Relaxed structures: Au2CuSn3

Films of Au2CuSn3 with (100) faces were cut to different thicknesses. Each has the bulk's composition, and bare surfaces. Indices refer to the conventional cell of the ordered crystal (C2/m). On the hexagonal axes of the simpler crystal in which Cu and Au aren't told apart, (100) is of the type {10-12}. The in-plane lattice was held at the bulk's, and all atoms relaxed.

Au2CuSn3 (C2/m), relaxed in r2SCAN:
{"group": "C2/m", "cell": {"a": 13.068, "b": 4.306, "c": 9.159, "beta": 91.26}, "sites": [["Au", "2b", 0, 0.5, 0], ["Au", "2c", 0, 0, 0.5], ["Au", "4i", 0.1763, 0, 0.3295], ["Cu", "4i", 0.164, 0.5, 0.8366], ["Sn", "4i", 0.0289, 0.5, 0.302], ["Sn", "4i", 0.1461, 0, 0.0171], ["Sn", "4i", 0.1881, 0, 0.6522]]}

Au2CuSn3 (C2/m), relaxed in PBEsol:
{"group": "C2/m", "cell": {"a": 12.98, "b": 4.284, "c": 9.103, "beta": 91.09}, "sites": [["Au", "2b", 0, 0.5, 0], ["Au", "2c", 0, 0, 0.5], ["Au", "4i", 0.1762, 0, 0.3303], ["Cu", "4i", 0.1642, 0.5, 0.8368], ["Sn", "4i", 0.0288, 0.5, 0.302], ["Sn", "4i", 0.1458, 0, 0.0181], ["Sn", "4i", 0.1882, 0, 0.6522]]}

The (100) surface of Au2CuSn3 (C2/m), 6.5 Å film, relaxed in r2SCAN:
12
Lattice="4.3056 0 0 0 9.1603 0 0 0 17.888" pbc="T T F"
Sn 2.153 3.201 6.448
Au 2.153 6.303 6.735
Cu 0 1.636 6.861
Sn 2.153 9.032 7.105
Sn 0 6.268 8.591
Au 2.153 4.461 8.944
Au 0 9.041 8.944
Sn 0 2.654 9.297
Sn 2.153 9.051 10.783
Cu 0 7.285 11.027
Au 2.153 2.619 11.153
Sn 2.153 5.72 11.44

The (100) surface of Au2CuSn3 (C2/m), 6.5 Å film, relaxed in PBEsol:
12
Lattice="4.283 0 0 0 9.1037 0 0 0 17.888" pbc="T T F"
Sn 2.141 3.19 6.463
Au 2.141 6.229 6.72
Cu 0 1.636 6.887
Sn 2.141 8.966 7.11
Sn 0 6.233 8.544
Au 2.141 4.433 8.944
Au 0 8.985 8.944
Sn 0 2.634 9.344
Sn 2.141 9.005 10.778
Cu 0 7.23 11.001
Au 2.141 2.637 11.168
Sn 2.141 5.676 11.425

The (100) surface of Au2CuSn3 (C2/m), 13.0 Å film, relaxed in r2SCAN:
24
Lattice="4.3056 0 0 0 9.1603 0 0 0 24.3763" pbc="T T F"
Sn 2.153 3.213 6.302
Au 2.153 6.414 6.809
Cu 0 1.672 6.86
Sn 2.153 9.132 7
Sn 0 6.33 8.565
Au 2.153 4.416 8.842
Au 0 9.093 8.933
Sn 0 2.697 9.296
Sn 2.153 0.032 10.77
Cu 0 7.543 11.102
Au 2.153 2.915 11.285
Sn 2.153 5.82 11.293
Sn 0 2.983 13.083
Au 0 5.887 13.091
Cu 2.153 1.259 13.275
Sn 0 8.77 13.607
Sn 2.153 6.106 15.081
Au 2.153 8.87 15.444
Au 0 4.387 15.534
Sn 2.153 2.472 15.812
Sn 0 8.831 17.376
Cu 2.153 7.13 17.516
Au 0 2.389 17.568
Sn 0 5.59 18.075

The (100) surface of Au2CuSn3 (C2/m), 13.0 Å film, relaxed in PBEsol:
24
Lattice="4.283 0 0 0 9.1037 0 0 0 24.3763" pbc="T T F"
Sn 2.141 3.234 6.362
Au 2.141 6.28 6.79
Cu 0 1.658 6.88
Sn 2.141 9.021 7.015
Sn 0 6.281 8.545
Au 2.141 4.391 8.909
Au 0 9.021 8.932
Sn 0 2.665 9.316
Sn 2.141 0.037 10.774
Cu 0 7.498 11.095
Au 2.141 2.887 11.29
Sn 2.141 5.792 11.313
Sn 0 2.956 13.063
Au 0 5.862 13.086
Cu 2.141 1.25 13.282
Sn 0 8.711 13.602
Sn 2.141 6.084 15.06
Au 2.141 8.831 15.444
Au 0 4.357 15.467
Sn 2.141 2.467 15.831
Sn 0 8.831 17.361
Cu 2.141 7.09 17.496
Au 0 2.468 17.586
Sn 0 5.514 18.014

The (100) surface of Au2CuSn3 (C2/m), 19.5 Å film, relaxed in r2SCAN:
36
Lattice="4.3056 0 0 0 9.1603 0 0 0 30.8646" pbc="T T F"
Sn 2.153 3.3 6.252
Cu 0 1.764 6.836
Au 2.153 6.503 6.815
Sn 2.153 0.057 6.977
Sn 0 6.363 8.557
Au 2.153 4.454 8.808
Au 0 9.142 8.897
Sn 0 2.742 9.281
Sn 2.153 0.072 10.746
Cu 0 7.57 11.058
Au 2.153 2.959 11.249
Sn 2.153 5.86 11.299
Sn 0 3.021 12.99
Au 0 5.979 13.118
Cu 2.153 1.319 13.279
Sn 0 8.835 13.528
Sn 2.153 6.169 15.035
Au 0 4.342 15.432
Au 2.153 8.922 15.432
Sn 2.153 2.514 15.829
Sn 0 9.009 17.337
Cu 2.153 7.364 17.585
Au 0 2.705 17.747
Sn 0 5.663 17.874
Sn 2.153 2.824 19.566
Au 2.153 5.724 19.616
Cu 0 1.114 19.807
Sn 2.153 8.612 20.119
Sn 0 5.941 21.583
Au 0 8.702 21.968
Au 2.153 4.229 22.057
Sn 0 2.321 22.308
Sn 2.153 8.626 23.888
Au 2.153 2.181 24.049
Cu 0 6.919 24.028
Sn 2.153 5.383 24.613

The (100) surface of Au2CuSn3 (C2/m), 19.5 Å film, relaxed in PBEsol:
36
Lattice="4.283 0 0 0 9.1037 0 0 0 30.8646" pbc="T T F"
Sn 2.141 3.287 6.335
Au 2.141 6.321 6.806
Cu 0 1.708 6.873
Sn 2.141 9.059 7.01
Sn 0 6.276 8.559
Au 2.141 4.395 8.899
Au 0 9.029 8.914
Sn 0 2.671 9.317
Sn 2.141 0.046 10.766
Cu 0 7.496 11.077
Au 2.141 2.9 11.275
Sn 2.141 5.801 11.336
Sn 0 2.99 13.005
Au 0 5.915 13.132
Cu 2.141 1.294 13.298
Sn 0 8.751 13.537
Sn 2.141 6.131 15.037
Au 0 4.315 15.432
Au 2.141 8.867 15.432
Sn 2.141 2.499 15.827
Sn 0 8.982 17.328
Cu 2.141 7.336 17.566
Au 0 2.714 17.733
Sn 0 5.64 17.86
Sn 2.141 2.829 19.529
Au 2.141 5.73 19.59
Cu 0 1.133 19.788
Sn 2.141 8.584 20.098
Sn 0 5.958 21.547
Au 2.141 4.234 21.966
Au 0 8.704 21.951
Sn 0 2.354 22.306
Sn 2.141 8.675 23.855
Cu 0 6.922 23.991
Au 2.141 2.309 24.059
Sn 2.141 5.343 24.53
